Relaxed structures: Sn2PtS3Se3

Biaxial strain was applied to Sn2PtS3Se3 in the (001) plane. Positive strain is tensile. Indices refer to the conventional cell of the ordered crystal (Cm). The atoms and the rest of the lattice relaxed, so that the only stress is the imposed one.

Sn2PtS3Se3 (Cm), relaxed in LDA (SIESTA) (doubtful: it relaxed to a cell whose proportions differ from the given one's by over 8%):
{"group": "Cm", "cell": {"a": 19.257, "b": 3.715, "c": 5.347, "beta": 90.13}, "sites": [["Pt", "2a", 0.3331, 0, 0.0027], ["S", "2a", 0.1154, 0, 0.2685], ["S", "2a", 0.2847, 0.5, 0.2295], ["S", "2a", 0.3816, 0.5, 0.7785], ["Se", "2a", 0.0515, 0.5, 0.709], ["Se", "2a", 0.2325, 0, 0.6999], ["Se", "2a", 0.4338, 0, 0.305], ["Sn", "2a", 0.1692, 0.5, 0.9845], ["Sn", "2a", 0.4982, 0.5, 0.0224]]}

Sn2PtS3Se3 (Cm), -1% biaxial strain in the (001) plane, relaxed in r2SCAN+rVV10 (our DFT code):
{"group": "Cm", "cell": {"a": 18.924, "b": 3.666, "c": 5.973, "beta": 90.16}, "sites": [["Pt", "2a", 0.3332, 0, 0.9958], ["S", "2a", 0.1145, 0, 0.7575], ["S", "2a", 0.2822, 0.5, 0.7893], ["S", "2a", 0.3835, 0.5, 0.2017], ["Se", "2a", 0.0517, 0.5, 0.266], ["Se", "2a", 0.232, 0, 0.2669], ["Se", "2a", 0.4357, 0, 0.7271], ["Sn", "2a", 0.1677, 0.5, 0.0138], ["Sn", "2a", 0.4994, 0.5, 0.982]]}

Sn2PtS3Se3 (Cm), -1% biaxial strain in the (001) plane, relaxed in rVV10 (our DFT code):
{"group": "Cm", "cell": {"a": 19.441, "b": 3.751, "c": 5.811, "beta": 90.22}, "sites": [["Pt", "2a", 0.3331, 0, 0.0041], ["S", "2a", 0.1154, 0, 0.2525], ["S", "2a", 0.283, 0.5, 0.2187], ["S", "2a", 0.3827, 0.5, 0.7908], ["Se", "2a", 0.0511, 0.5, 0.723], ["Se", "2a", 0.232, 0, 0.7191], ["Se", "2a", 0.4354, 0, 0.2869], ["Sn", "2a", 0.1681, 0.5, 0.9845], ["Sn", "2a", 0.4992, 0.5, 0.0204]]}

Sn2PtS3Se3 (Cm), -1% biaxial strain in the (001) plane, relaxed in LDA (SIESTA) (doubtful: it relaxed to a cell whose proportions differ from the given one's by over 8%):
{"group": "Cm", "cell": {"a": 19.064, "b": 3.678, "c": 5.443, "beta": 90.09}, "sites": [["Pt", "2a", 0.3331, 0, 0.003], ["S", "2a", 0.1155, 0, 0.2663], ["S", "2a", 0.2842, 0.5, 0.2277], ["S", "2a", 0.3821, 0.5, 0.7807], ["Se", "2a", 0.0513, 0.5, 0.7109], ["Se", "2a", 0.2325, 0, 0.7023], ["Se", "2a", 0.434, 0, 0.3027], ["Sn", "2a", 0.1689, 0.5, 0.9836], ["Sn", "2a", 0.4985, 0.5, 0.0228]]}

Sn2PtS3Se3 (Cm), +1% biaxial strain in the (001) plane, relaxed in r2SCAN+rVV10 (our DFT code):
{"group": "Cm", "cell": {"a": 19.306, "b": 3.74, "c": 5.828, "beta": 90.06}, "sites": [["Pt", "2a", 0.3332, 0, 0.0041], ["S", "2a", 0.1146, 0, 0.2438], ["S", "2a", 0.2832, 0.5, 0.2116], ["S", "2a", 0.3826, 0.5, 0.7973], ["Se", "2a", 0.0517, 0.5, 0.7326], ["Se", "2a", 0.2318, 0, 0.7318], ["Se", "2a", 0.4357, 0, 0.2743], ["Sn", "2a", 0.1681, 0.5, 0.987], ["Sn", "2a", 0.499, 0.5, 0.0175]]}

Sn2PtS3Se3 (Cm), +1% biaxial strain in the (001) plane, relaxed in rVV10 (our DFT code):
{"group": "Cm", "cell": {"a": 19.833, "b": 3.827, "c": 5.642, "beta": 90.31}, "sites": [["Pt", "2a", 0.3331, 0, 0.004], ["S", "2a", 0.1153, 0, 0.2554], ["S", "2a", 0.284, 0.5, 0.2214], ["S", "2a", 0.3818, 0.5, 0.788], ["Se", "2a", 0.0513, 0.5, 0.7201], ["Se", "2a", 0.232, 0, 0.7165], ["Se", "2a", 0.4352, 0, 0.2896], ["Sn", "2a", 0.1686, 0.5, 0.9858], ["Sn", "2a", 0.4987, 0.5, 0.0192]]}

Sn2PtS3Se3 (Cm), +1% biaxial strain in the (001) plane, relaxed in LDA (SIESTA) (doubtful: it relaxed to a cell whose proportions differ from the given one's by over 8%):
{"group": "Cm", "cell": {"a": 19.449, "b": 3.753, "c": 5.241, "beta": 90.09}, "sites": [["Pt", "2a", 0.3331, 0, 0.0027], ["S", "2a", 0.1154, 0, 0.2712], ["S", "2a", 0.2851, 0.5, 0.2318], ["S", "2a", 0.3811, 0.5, 0.7762], ["Se", "2a", 0.0517, 0.5, 0.7064], ["Se", "2a", 0.2326, 0, 0.6968], ["Se", "2a", 0.4336, 0, 0.3079], ["Sn", "2a", 0.1695, 0.5, 0.9851], ["Sn", "2a", 0.4979, 0.5, 0.022]]}

Sn2PtS3Se3 (Cm), +2% biaxial strain in the (001) plane, relaxed in r2SCAN+rVV10 (our DFT code):
{"group": "Cm", "cell": {"a": 19.497, "b": 3.777, "c": 5.748, "beta": 90.15}, "sites": [["Pt", "2a", 0.3332, 0, 0.004], ["S", "2a", 0.1147, 0, 0.2446], ["S", "2a", 0.2837, 0.5, 0.2125], ["S", "2a", 0.3822, 0.5, 0.7964], ["Se", "2a", 0.0517, 0.5, 0.7317], ["Se", "2a", 0.2318, 0, 0.7307], ["Se", "2a", 0.4356, 0, 0.2755], ["Sn", "2a", 0.1683, 0.5, 0.9873], ["Sn", "2a", 0.4988, 0.5, 0.0173]]}

Sn2PtS3Se3 (Cm), +2% biaxial strain in the (001) plane, relaxed in rVV10 (our DFT code):
{"group": "Cm", "cell": {"a": 20.03, "b": 3.865, "c": 5.552, "beta": 90.31}, "sites": [["Pt", "2a", 0.1669, 0.5, 0.996], ["S", "2a", 0.1186, 0, 0.2137], ["S", "2a", 0.2156, 0, 0.7769], ["S", "2a", 0.3848, 0.5, 0.7428], ["Se", "2a", 0.065, 0.5, 0.7086], ["Se", "2a", 0.2679, 0.5, 0.2852], ["Se", "2a", 0.4485, 0, 0.2817], ["Sn", "2a", 0.0016, 0, 0.9814], ["Sn", "2a", 0.3312, 0, 0.0136]]}

Sn2PtS3Se3 (Cm), +2% biaxial strain in the (001) plane, relaxed in LDA (SIESTA) (doubtful: it relaxed to a cell whose proportions differ from the given one's by over 8%):
{"group": "Cm", "cell": {"a": 19.642, "b": 3.79, "c": 5.146, "beta": 90.02}, "sites": [["Pt", "2a", 0.3331, 0, 0.0026], ["S", "2a", 0.1153, 0, 0.2735], ["S", "2a", 0.2855, 0.5, 0.2339], ["S", "2a", 0.3807, 0.5, 0.7738], ["Se", "2a", 0.0519, 0.5, 0.7042], ["Se", "2a", 0.2328, 0, 0.6944], ["Se", "2a", 0.4333, 0, 0.3102], ["Sn", "2a", 0.1698, 0.5, 0.986], ["Sn", "2a", 0.4976, 0.5, 0.0213]]}

Sn2PtS3Se3 (Cm), +2% biaxial strain in the (001) plane, other dimensions held, relaxed in r2SCAN+rVV10 (our DFT code):
{"group": "Cm", "cell": {"a": 19.498, "b": 3.777, "c": 5.902, "beta": 90.04}, "sites": [["Pt", "2a", 0.3332, 0, 0.9956], ["S", "2a", 0.1142, 0, 0.7609], ["S", "2a", 0.2835, 0.5, 0.7923], ["S", "2a", 0.3824, 0.5, 0.1985], ["Se", "2a", 0.052, 0.5, 0.2632], ["Se", "2a", 0.232, 0, 0.2618], ["Se", "2a", 0.4357, 0, 0.7317], ["Sn", "2a", 0.1681, 0.5, 0.0118], ["Sn", "2a", 0.4989, 0.5, 0.9841]]}

Sn2PtS3Se3 (Cm), +2% biaxial strain in the (001) plane, other dimensions held, relaxed in rVV10 (our DFT code):
{"group": "Cm", "cell": {"a": 20.03, "b": 3.865, "c": 5.729, "beta": 90.27}, "sites": [["Pt", "2a", 0.1668, 0.5, 0.9956], ["S", "2a", 0.1185, 0, 0.2072], ["S", "2a", 0.2158, 0, 0.7829], ["S", "2a", 0.385, 0.5, 0.7497], ["Se", "2a", 0.0647, 0.5, 0.7168], ["Se", "2a", 0.2678, 0.5, 0.2766], ["Se", "2a", 0.4486, 0, 0.2756], ["Sn", "2a", 0.0014, 0, 0.9825], ["Sn", "2a", 0.3314, 0, 0.0131]]}

Sn2PtS3Se3 (Cm), +2% biaxial strain in the (001) plane, other dimensions held, relaxed in LDA (SIESTA) (doubtful: it relaxed to a cell whose proportions differ from the given one's by over 8%):
{"group": "Cm", "cell": {"a": 19.642, "b": 3.79, "c": 5.346, "beta": 90.17}, "sites": [["Pt", "2a", 0.3331, 0, 0.0033], ["S", "2a", 0.1152, 0, 0.2648], ["S", "2a", 0.2853, 0.5, 0.2259], ["S", "2a", 0.3809, 0.5, 0.7827], ["Se", "2a", 0.0515, 0.5, 0.7117], ["Se", "2a", 0.2328, 0, 0.7053], ["Se", "2a", 0.4338, 0, 0.3003], ["Sn", "2a", 0.1694, 0.5, 0.9855], ["Sn", "2a", 0.4979, 0.5, 0.0206]]}
